Relaxed structures: SnSiGe2S4Se4

One point defect at a time was put into SnSiGe2S4Se4: S vacancy (next to 1 Ge and 2 Si); S vacancy (next to 2 Ge and 1 Sn); Sn-on-S antisite (next to 2 Ge and 1 Si). The perfect cell has 24 atoms. Its lattice was held, and the atoms relaxed.

SnSiGe2S4Se4 (Pm), relaxed in r2SCAN+D3(BJ):
{"group": "Pm", "cell": {"a": 6.134, "b": 3.527, "c": 12.079, "beta": 90.11}, "sites": [["Ge", "1a", 0.2492, 0, 0.2594], ["Ge", "1b", 0.7492, 0.5, 0.7413], ["S", "1a", 0.5954, 0, 0.3674], ["S", "1a", 0.9003, 0, 0.6239], ["S", "1b", 0.0723, 0.5, 0.3696], ["S", "1b", 0.4334, 0.5, 0.6186], ["Se", "1a", 0.5924, 0, 0.8689], ["Se", "1a", 0.9081, 0, 0.1408], ["Se", "1b", 0.0714, 0.5, 0.8717], ["Se", "1b", 0.4269, 0.5, 0.1401], ["Si", "1b", 0.7519, 0.5, 0.2614], ["Sn", "1a", 0.2496, 0, 0.7369]]}

A neutral S vacancy (next to 1 Ge and 2 Si) in SnSiGe2S4Se4 (Pm), 24-atom cell, relaxed in r2SCAN+D3(BJ):
23
Lattice="0 -7.0531 0 6.1337 -3.5266 0.0066 0.0101 3.5266 12.0792" pbc="T T T"
Se 0.533 -4.408 1.651
Se 0.165 -0.882 1.659
Se 3.369 -6.151 1.803
Se 3.369 -2.665 1.803
Si 1.342 -6.379 2.963
Si 1.342 -2.438 2.963
Ge 4.577 -7.935 3.128
Ge 4.527 -4.408 3.603
S 2.373 -0.882 4.391
S 5.974 -6.332 4.52
S 5.974 -2.485 4.52
S 3.551 -6.166 7.439
S 3.551 -2.65 7.439
S 0.709 -4.408 7.525
S 0.684 -0.882 7.527
Sn 4.671 -4.408 8.885
Ge 1.607 -2.645 8.947
Sn 4.678 -0.882 8.868
Ge 1.607 0.882 8.947
Se 5.75 -6.173 10.508
Se 2.568 -4.408 10.485
Se 5.75 -2.643 10.508
Se 2.58 -0.882 10.47

A neutral S vacancy (next to 1 Ge and 2 Si) in SnSiGe2S4Se4 (Pm), 24-atom cell, relaxed in PBE+D3(BJ):
23
Lattice="0 -7.0346 0 6.1502 -3.5173 0.0112 0.0195 3.5173 11.8251" pbc="T T T"
Se 0.554 -4.397 1.569
Se 0.163 -0.879 1.574
Se 3.383 -6.115 1.719
Se 3.383 -2.678 1.719
Si 1.353 -6.361 2.893
Si 1.353 -2.432 2.893
Ge 4.591 -7.914 3.056
Ge 4.552 -4.397 3.56
S 2.377 -0.879 4.324
S 6.004 -6.315 4.471
S 6.004 -2.479 4.471
S 3.559 -6.147 7.231
S 3.559 -2.646 7.231
S 0.728 -4.397 7.328
S 0.69 -0.879 7.334
Sn 4.68 -4.397 8.702
Sn 4.694 -0.879 8.672
Ge 1.611 -2.637 8.772
Ge 1.611 0.878 8.772
Se 2.576 -4.397 10.336
Se 2.601 -0.879 10.312
Se 5.76 -6.158 10.355
Se 5.76 -2.636 10.355

A neutral S vacancy (next to 2 Ge and 1 Sn) in SnSiGe2S4Se4 (Pm), 24-atom cell, relaxed in r2SCAN+D3(BJ):
23
Lattice="0 -7.0531 0 6.1337 -3.5266 0.0066 0.0101 3.5266 12.0792" pbc="T T T"
Se 3.557 -6.181 1.712
Se 0.611 -4.427 1.712
Se 3.557 -2.654 1.741
Se 0.62 -0.923 1.7
Ge 4.665 -7.949 3.162
Si 1.581 -6.2 3.16
Ge 4.673 -4.431 3.153
Si 1.575 -2.665 3.186
S 5.753 -6.204 4.481
S 2.53 -4.422 4.467
S 5.803 -2.681 4.468
S 2.53 -0.894 4.46
S 3.975 -2.53 7.221
S 3.635 -6.236 7.397
S 0.705 -1.58 7.663
Ge 1.37 0.96 8.641
Sn 4.578 -4.344 8.714
Sn 4.353 -0.914 9.01
Ge 1.206 -2.367 9.653
Se 2.373 -4.271 10.298
Se 5.495 -2.639 10.53
Se 2.311 -0.496 10.594
Se 5.313 -6.124 10.786

A neutral S vacancy (next to 2 Ge and 1 Sn) in SnSiGe2S4Se4 (Pm), 24-atom cell, relaxed in PBE+D3(BJ):
23
Lattice="0 -7.0346 0 6.1502 -3.5173 0.0112 0.0195 3.5173 11.8251" pbc="T T T"
Se 3.543 -6.169 1.627
Se 0.612 -4.425 1.627
Se 0.622 -0.935 1.613
Se 3.538 -2.65 1.666
Ge 4.67 -7.936 3.1
Si 1.578 -6.193 3.092
Ge 4.68 -4.428 3.091
Si 1.565 -2.666 3.126
S 5.778 -6.199 4.433
S 2.512 -4.418 4.414
S 5.837 -2.684 4.421
S 2.512 -0.897 4.405
S 3.953 -2.51 7.032
S 3.663 -6.218 7.174
S 0.737 -1.567 7.462
Ge 1.399 0.946 8.38
Sn 4.605 -4.327 8.521
Sn 4.398 -0.9 8.835
Ge 1.243 -2.349 9.481
Se 2.401 -4.275 10.137
Se 5.545 -2.637 10.371
Se 2.335 -0.44 10.415
Se 5.344 -6.085 10.638

A neutral Sn-on-S antisite (next to 2 Ge and 1 Si) in SnSiGe2S4Se4 (Pm), 24-atom cell, relaxed in r2SCAN+D3(BJ):
24
Lattice="0 -7.0531 0 6.1337 -3.5266 0.0066 0.0101 3.5266 12.0792" pbc="T T T"
Se 3.802 -2.645 1.617
Se 3.482 -6.171 1.738
Se 0.65 -4.351 1.678
Se 0.65 -0.939 1.678
Si 1.867 -2.645 2.916
Ge 4.701 -7.928 3.174
Si 1.541 -6.171 3.162
Ge 4.701 -4.415 3.174
S 2.355 -4.286 4.415
S 2.355 -1.004 4.415
S 5.861 -2.645 4.504
Sn 5.668 -6.171 5.669
S 3.553 -6.171 7.226
S 0.525 -4.378 7.367
S 3.446 -2.645 7.371
S 0.525 -0.912 7.367
Sn 4.533 -4.406 8.81
Ge 1.465 -2.645 8.832
Sn 4.533 -0.884 8.81
Ge 1.438 0.882 9.209
Se 5.618 -6.171 10.422
Se 2.468 -4.335 10.468
Se 5.521 -2.645 10.543
Se 2.468 -0.955 10.468

A neutral Sn-on-S antisite (next to 2 Ge and 1 Si) in SnSiGe2S4Se4 (Pm), 24-atom cell, relaxed in PBE+D3(BJ):
24
Lattice="0 -7.0346 0 6.1502 -3.5173 0.0112 0.0195 3.5173 11.8251" pbc="T T T"
Se 3.76 -2.638 1.497
Se 3.407 -6.155 1.609
Se 0.593 -4.343 1.571
Se 0.593 -0.933 1.571
Si 1.816 -2.638 2.808
Ge 4.643 -7.894 3.084
Si 1.477 -6.155 3.07
Ge 4.643 -4.417 3.084
S 2.31 -4.275 4.326
S 2.31 -1.001 4.326
S 5.826 -2.638 4.441
Sn 5.783 -6.155 5.494
S 3.611 -6.155 7.057
S 0.599 -4.39 7.228
S 3.501 -2.638 7.194
S 0.599 -0.886 7.228
Sn 4.599 -4.395 8.655
Ge 1.528 -2.638 8.693
Sn 4.599 -0.881 8.655
Ge 1.493 0.879 9.045
Se 5.691 -6.155 10.298
Se 2.534 -4.326 10.343
Se 2.534 -0.95 10.343
Se 5.587 -2.638 10.416
